Relaxed structures: W2Mo2SeTe7

One point defect at a time was put into W2Mo2SeTe7: Mo vacancy (next to 6 Te and 2 W); Te vacancy (site 6 of 7); Te-on-W antisite (next to 2 Mo and 6 Te). The perfect cell has 24 atoms. Its lattice was held, and the atoms relaxed.

W2Mo2SeTe7 (Pm), relaxed in PBE+D3(BJ):
{"group": "Pm", "cell": {"a": 6.275, "b": 3.447, "c": 13.432, "beta": 95.68}, "sites": [["Mo", "1a", 0.3059, 0, 0.5042], ["Mo", "1b", 0.1957, 0.5, 0.015], ["Se", "1a", 0.1175, 0, 0.1445], ["Te", "1a", 0.4209, 0, 0.8979], ["Te", "1a", 0.5323, 0, 0.3421], ["Te", "1a", 0.9371, 0, 0.6055], ["Te", "1b", 0.0315, 0.5, 0.3864], ["Te", "1b", 0.4371, 0.5, 0.6528], ["Te", "1b", 0.6139, 0.5, 0.115], ["Te", "1b", 0.9094, 0.5, 0.8493], ["W", "1a", 0.8359, 0, 0.9972], ["W", "1b", 0.6627, 0.5, 0.4901]]}

A neutral Mo vacancy (next to 6 Te and 2 W) in W2Mo2SeTe7 (Pm), 24-atom cell, relaxed in PBE+D3(BJ):
23
Lattice="0 -6.8938 0 6.2722 -3.4469 -0.1756 -0.9554 3.4469 13.3984" pbc="T T T"
W 1.197 -6.894 0.011
W 1.184 -3.447 0.044
Te 3.688 -6.894 1.304
Te 3.681 -3.447 1.348
Te 0.63 -5.183 2.03
Te 0.63 -1.71 2.03
Te 3.166 -5.295 4.751
Te 3.166 -1.599 4.751
Te -0.144 -3.447 4.909
Te -0.04 0 5.297
W 1.319 -4.829 6.626
Mo 3.795 -3.447 6.559
W 1.319 -2.065 6.626
Te 5.313 -5.258 8.073
Te 5.313 -1.635 8.073
Te 1.787 0 8.411
Te 2.247 -3.447 8.747
Se 4.829 -6.894 11.346
Se 4.842 -3.447 11.356
Te 1.742 -5.187 11.817
Te 1.742 -1.707 11.817
Mo 4.259 -5.177 13.113
Mo 4.259 -1.717 13.113

A neutral Te vacancy (site 6 of 7) in W2Mo2SeTe7 (Pm), 24-atom cell, relaxed in PBE+D3(BJ):
23
Lattice="0 -6.8938 0 6.2722 -3.4469 -0.1756 -0.9554 3.4469 13.3984" pbc="T T T"
W 1.032 -6.898 0.056
W 1.032 -3.443 0.056
Te 3.539 -6.898 1.295
Te 3.539 -3.443 1.295
Te 0.429 -5.17 2.051
Te 0.412 -1.723 2.051
Te 3.147 -1.723 4.427
Te 3.258 -5.17 4.543
Te 0.006 -3.451 5.305
Te 0.006 0.004 5.305
Mo 3.845 -7.012 6.446
Mo 3.845 -3.328 6.446
W 1.718 -5.17 6.747
W 1.655 -1.723 6.67
Te 5.476 -1.723 8.016
Te 2.27 -3.41 8.692
Te 2.27 -0.037 8.692
Se 4.725 -6.891 11.345
Se 4.725 -3.449 11.345
Te 1.586 -5.17 11.819
Te 1.577 -1.723 11.828
Mo 4.115 -5.17 13.099
Mo 4.11 -1.723 13.094

A neutral Te-on-W antisite (next to 2 Mo and 6 Te) in W2Mo2SeTe7 (Pm), 24-atom cell, relaxed in PBE+D3(BJ):
24
Lattice="0 -6.8938 0 6.2722 -3.4469 -0.1756 -0.9554 3.4469 13.3984" pbc="T T T"
W 1.064 -6.903 0.012
W 1.064 -3.437 0.012
Te 3.574 -6.897 1.266
Te 3.574 -3.444 1.266
Te 0.499 -5.17 2.003
Te 0.452 -1.723 1.994
Te 3.746 -5.17 4.421
Te 2.958 -1.723 4.494
Te -0.139 -3.458 5.162
Te -0.139 0.011 5.162
Mo 3.85 -7.126 6.555
Mo 3.85 -3.215 6.555
W 1.428 -1.723 6.702
Te 1.85 -5.17 6.755
Te 5.272 -5.17 7.995
Te 5.278 -1.723 8.25
Te 2.302 -3.197 8.851
Te 2.302 -0.25 8.851
Se 4.753 -6.889 11.313
Se 4.753 -3.452 11.313
Te 1.62 -5.17 11.794
Te 1.604 -1.723 11.828
Mo 4.151 -5.17 13.065
Mo 4.137 -1.723 13.052
